Relaxed structures: Hf2NiCu3AlGa

Biaxial strain was applied to Hf2NiCu3AlGa in the (0001) plane. Positive strain is tensile. The atoms and the rest of the lattice relaxed, so that the only stress is the imposed one.

Hf2NiCu3AlGa (P3m1), relaxed in r2SCAN (VASP):
{"group": "P3m1", "cell": {"a": 4.139, "c": 15.81}, "sites": [["Al", "1a", 0, 0, 0.6286], ["Al", "1a", 0, 0, 0.875], ["Cu", "1b", "1/3", "2/3", 0.3275], ["Cu", "1b", "1/3", "2/3", 0.829], ["Cu", "1c", "2/3", "1/3", 0.079], ["Cu", "1c", "2/3", "1/3", 0.4188], ["Cu", "1c", "2/3", "1/3", 0.5802], ["Cu", "1c", "2/3", "1/3", 0.9178], ["Ga", "1a", 0, 0, 0.1279], ["Ga", "1a", 0, 0, 0.3781], ["Hf", "1b", "1/3", "2/3", 0.4995], ["Hf", "1b", "1/3", "2/3", 0.9997], ["Hf", "1c", "2/3", "1/3", 0.2459], ["Hf", "1c", "2/3", "1/3", 0.7461], ["Ni", "1b", "1/3", "2/3", 0.1649], ["Ni", "1b", "1/3", "2/3", 0.6633]]}

Hf2NiCu3AlGa (P3m1), relaxed in PBEsol (GPAW):
{"group": "P3m1", "cell": {"a": 4.141, "c": 15.751}, "sites": [["Al", "1a", 0, 0, 0.6286], ["Al", "1a", 0, 0, 0.875], ["Cu", "1b", "1/3", "2/3", 0.3273], ["Cu", "1b", "1/3", "2/3", 0.8285], ["Cu", "1c", "2/3", "1/3", 0.0788], ["Cu", "1c", "2/3", "1/3", 0.4191], ["Cu", "1c", "2/3", "1/3", 0.5798], ["Cu", "1c", "2/3", "1/3", 0.918], ["Ga", "1a", 0, 0, 0.1285], ["Ga", "1a", 0, 0, 0.3774], ["Hf", "1b", "1/3", "2/3", 0.4994], ["Hf", "1b", "1/3", "2/3", 0.9997], ["Hf", "1c", "2/3", "1/3", 0.2461], ["Hf", "1c", "2/3", "1/3", 0.7461], ["Ni", "1b", "1/3", "2/3", 0.1651], ["Ni", "1b", "1/3", "2/3", 0.6637]]}

Hf2NiCu3AlGa (P3m1), +0.75% biaxial strain in the (0001) plane, relaxed in r2SCAN (VASP):
{"group": "P3m1", "cell": {"a": 4.17, "c": 15.738}, "sites": [["Al", "1a", 0, 0, 0.6287], ["Al", "1a", 0, 0, 0.875], ["Cu", "1b", "1/3", "2/3", 0.3274], ["Cu", "1b", "1/3", "2/3", 0.8289], ["Cu", "1c", "2/3", "1/3", 0.0789], ["Cu", "1c", "2/3", "1/3", 0.4187], ["Cu", "1c", "2/3", "1/3", 0.58], ["Cu", "1c", "2/3", "1/3", 0.9178], ["Ga", "1a", 0, 0, 0.128], ["Ga", "1a", 0, 0, 0.3784], ["Hf", "1b", "1/3", "2/3", 0.4995], ["Hf", "1b", "1/3", "2/3", 0.9998], ["Hf", "1c", "2/3", "1/3", 0.2459], ["Hf", "1c", "2/3", "1/3", 0.746], ["Ni", "1b", "1/3", "2/3", 0.1649], ["Ni", "1b", "1/3", "2/3", 0.6633]]}

Hf2NiCu3AlGa (P3m1), +0.75% biaxial strain in the (0001) plane, relaxed in PBEsol (GPAW):
{"group": "P3m1", "cell": {"a": 4.172, "c": 15.678}, "sites": [["Al", "1a", 0, 0, 0.6287], ["Al", "1a", 0, 0, 0.8751], ["Cu", "1b", "1/3", "2/3", 0.3272], ["Cu", "1b", "1/3", "2/3", 0.8284], ["Cu", "1c", "2/3", "1/3", 0.0786], ["Cu", "1c", "2/3", "1/3", 0.4191], ["Cu", "1c", "2/3", "1/3", 0.5796], ["Cu", "1c", "2/3", "1/3", 0.918], ["Ga", "1a", 0, 0, 0.1287], ["Ga", "1a", 0, 0, 0.3776], ["Hf", "1b", "1/3", "2/3", 0.4995], ["Hf", "1b", "1/3", "2/3", 0.9998], ["Hf", "1c", "2/3", "1/3", 0.246], ["Hf", "1c", "2/3", "1/3", 0.7461], ["Ni", "1b", "1/3", "2/3", 0.165], ["Ni", "1b", "1/3", "2/3", 0.6637]]}

Hf2NiCu3AlGa (P3m1), +1.5% biaxial strain in the (0001) plane, relaxed in r2SCAN (VASP):
{"group": "P3m1", "cell": {"a": 4.201, "c": 15.668}, "sites": [["Al", "1a", 0, 0, 0.6288], ["Al", "1a", 0, 0, 0.8751], ["Cu", "1b", "1/3", "2/3", 0.3274], ["Cu", "1b", "1/3", "2/3", 0.8287], ["Cu", "1c", "2/3", "1/3", 0.0786], ["Cu", "1c", "2/3", "1/3", 0.4187], ["Cu", "1c", "2/3", "1/3", 0.5798], ["Cu", "1c", "2/3", "1/3", 0.9178], ["Ga", "1a", 0, 0, 0.1281], ["Ga", "1a", 0, 0, 0.3789], ["Hf", "1b", "1/3", "2/3", 0.4996], ["Hf", "1b", "1/3", "2/3", 0.9998], ["Hf", "1c", "2/3", "1/3", 0.2458], ["Hf", "1c", "2/3", "1/3", 0.746], ["Ni", "1b", "1/3", "2/3", 0.1648], ["Ni", "1b", "1/3", "2/3", 0.6634]]}

Hf2NiCu3AlGa (P3m1), +1.5% biaxial strain in the (0001) plane, relaxed in PBEsol (GPAW):
{"group": "P3m1", "cell": {"a": 4.203, "c": 15.609}, "sites": [["Al", "1a", 0, 0, 0.6288], ["Al", "1a", 0, 0, 0.8751], ["Cu", "1b", "1/3", "2/3", 0.3271], ["Cu", "1b", "1/3", "2/3", 0.8283], ["Cu", "1c", "2/3", "1/3", 0.0784], ["Cu", "1c", "2/3", "1/3", 0.419], ["Cu", "1c", "2/3", "1/3", 0.5794], ["Cu", "1c", "2/3", "1/3", 0.918], ["Ga", "1a", 0, 0, 0.129], ["Ga", "1a", 0, 0, 0.3779], ["Hf", "1b", "1/3", "2/3", 0.4995], ["Hf", "1b", "1/3", "2/3", 0.9999], ["Hf", "1c", "2/3", "1/3", 0.246], ["Hf", "1c", "2/3", "1/3", 0.7461], ["Ni", "1b", "1/3", "2/3", 0.165], ["Ni", "1b", "1/3", "2/3", 0.6638]]}

Hf2NiCu3AlGa (P3m1), +2.25% biaxial strain in the (0001) plane, relaxed in r2SCAN (VASP):
{"group": "P3m1", "cell": {"a": 4.232, "c": 15.603}, "sites": [["Al", "1a", 0, 0, 0.6288], ["Al", "1a", 0, 0, 0.8751], ["Cu", "1b", "1/3", "2/3", 0.3273], ["Cu", "1b", "1/3", "2/3", 0.8285], ["Cu", "1c", "2/3", "1/3", 0.0784], ["Cu", "1c", "2/3", "1/3", 0.4187], ["Cu", "1c", "2/3", "1/3", 0.5796], ["Cu", "1c", "2/3", "1/3", 0.9178], ["Ga", "1a", 0, 0, 0.1282], ["Ga", "1a", 0, 0, 0.3794], ["Hf", "1b", "1/3", "2/3", 0.4997], ["Hf", "1b", "1/3", "2/3", 0.9998], ["Hf", "1c", "2/3", "1/3", 0.2457], ["Hf", "1c", "2/3", "1/3", 0.7459], ["Ni", "1b", "1/3", "2/3", 0.1648], ["Ni", "1b", "1/3", "2/3", 0.6634]]}

Hf2NiCu3AlGa (P3m1), +2.25% biaxial strain in the (0001) plane, relaxed in PBEsol (GPAW):
{"group": "P3m1", "cell": {"a": 4.234, "c": 15.542}, "sites": [["Al", "1a", 0, 0, 0.6289], ["Al", "1a", 0, 0, 0.8751], ["Cu", "1b", "1/3", "2/3", 0.327], ["Cu", "1b", "1/3", "2/3", 0.8282], ["Cu", "1c", "2/3", "1/3", 0.0782], ["Cu", "1c", "2/3", "1/3", 0.419], ["Cu", "1c", "2/3", "1/3", 0.5792], ["Cu", "1c", "2/3", "1/3", 0.9181], ["Ga", "1a", 0, 0, 0.1293], ["Ga", "1a", 0, 0, 0.378], ["Hf", "1b", "1/3", "2/3", 0.4996], ["Hf", "1b", "1/3", "2/3", 0.9999], ["Hf", "1c", "2/3", "1/3", 0.2459], ["Hf", "1c", "2/3", "1/3", 0.7461], ["Ni", "1b", "1/3", "2/3", 0.165], ["Ni", "1b", "1/3", "2/3", 0.6638]]}

Hf2NiCu3AlGa (P3m1), +2.25% biaxial strain in the (0001) plane, other dimensions held, relaxed in r2SCAN (VASP):
{"group": "P3m1", "cell": {"a": 4.232, "c": 15.81}, "sites": [["Al", "1a", 0, 0, 0.629], ["Al", "1a", 0, 0, 0.8751], ["Cu", "1b", "1/3", "2/3", 0.3272], ["Cu", "1b", "1/3", "2/3", 0.8287], ["Cu", "1c", "2/3", "1/3", 0.0786], ["Cu", "1c", "2/3", "1/3", 0.4187], ["Cu", "1c", "2/3", "1/3", 0.5797], ["Cu", "1c", "2/3", "1/3", 0.9179], ["Ga", "1a", 0, 0, 0.129], ["Ga", "1a", 0, 0, 0.3787], ["Hf", "1b", "1/3", "2/3", 0.4997], ["Hf", "1b", "1/3", "2/3", 0.9999], ["Hf", "1c", "2/3", "1/3", 0.2456], ["Hf", "1c", "2/3", "1/3", 0.7458], ["Ni", "1b", "1/3", "2/3", 0.1646], ["Ni", "1b", "1/3", "2/3", 0.6631]]}

Hf2NiCu3AlGa (P3m1), +2.25% biaxial strain in the (0001) plane, other dimensions held, relaxed in PBEsol (GPAW):
{"group": "P3m1", "cell": {"a": 4.234, "c": 15.752}, "sites": [["Al", "1a", 0, 0, 0.629], ["Al", "1a", 0, 0, 0.8751], ["Cu", "1b", "1/3", "2/3", 0.327], ["Cu", "1b", "1/3", "2/3", 0.8282], ["Cu", "1c", "2/3", "1/3", 0.0784], ["Cu", "1c", "2/3", "1/3", 0.4191], ["Cu", "1c", "2/3", "1/3", 0.5794], ["Cu", "1c", "2/3", "1/3", 0.9181], ["Ga", "1a", 0, 0, 0.1294], ["Ga", "1a", 0, 0, 0.3781], ["Hf", "1b", "1/3", "2/3", 0.4996], ["Hf", "1b", "1/3", "2/3", 0.9999], ["Hf", "1c", "2/3", "1/3", 0.2457], ["Hf", "1c", "2/3", "1/3", 0.7459], ["Ni", "1b", "1/3", "2/3", 0.1648], ["Ni", "1b", "1/3", "2/3", 0.6635]]}
